Computed properties of LiLa2CuO2S2 (P-4m2)

The starting structure is a calculated one from the Open Quantum Materials Database.

How was it computed?
The geometry is from r2SCAN (our DFT code, 500 eV cutoff) under symmetry constraints. Single-point runs followed with G0W0@HSE06 (VASP). Values from PBEsol (our DFT code) follow a separate relaxation.

Computing times, on virtual CPUs of a shared AMD EPYC server
Method | k-points | One run
r2SCAN (our DFT code) | 6×6×3 | 31 s on 1 CPU
PBEsol (our DFT code) | 6×6×3 | 21 s on 1 CPU
r2SCAN+D4 (our DFT code) | 6×6×3 | 22 s on 1 CPU
TASK (VASP) | 6×6×3 | not given
HISS (our DFT code) | 4×4×2 | 70 s on 1 CPU
HSE06 (VASP) | 4×4×2 | not given
G0W0@HSE06 (VASP) | 3×3×2 | not given
evGW0@r2SCAN (VASP) | 3×3×2 | not given
One run is the wall time to compute the 8-atom cell from scratch, at fixed geometry with those k-points, plus any analysis of its bands, orbitals and charges, which differs between methods.

The G0W0@HSE06 gap is rough, as its basis and k-mesh aren't fully converged. The formation energy's elemental references include the S8 molecule.

Where are the atoms?
The crystal is tetragonal, P-4m2 (No. 115), with a = 3.999 Å, c = 8.561 Å. Its sites are Li 1a (0, 0, 0); O 1c (1/2, 1/2, 1/2), 1d (0, 0, 1/2); S 2g (1/2, 0, 0.157); Cu 1b (1/2, 1/2, 0); La 2g (0, 1/2, 0.353). La has 4 O at 2.36 Å.

What does the calculation predict?
Property | Method and value
Band gap (eV) | r2SCAN gives 2.42, G0W0@HSE06 gives 3.53, PBEsol gives 2.03
Formation energy (eV/atom) | r2SCAN gives −2.521, PBEsol gives −2.330
Volume per atom (Å³) | r2SCAN gives 17.11, PBEsol gives 16.48
Mean static permittivity | r2SCAN gives 18.6, PBEsol gives 19.1
Bulk modulus (GPa) | PBEsol gives 82
Harmonic-mean hole mass (m_e) | r2SCAN gives 0.87, PBEsol gives 0.72

In r2SCAN the valence edge is mainly Cu d and S p; the conduction edge is mainly La d and La f. The self-consistent evGW0@r2SCAN in the program VASP gives a band gap of 3.53 eV.

What is known of its stability?
At 0 K, r2SCAN finds no imaginary vibration at the zone centre.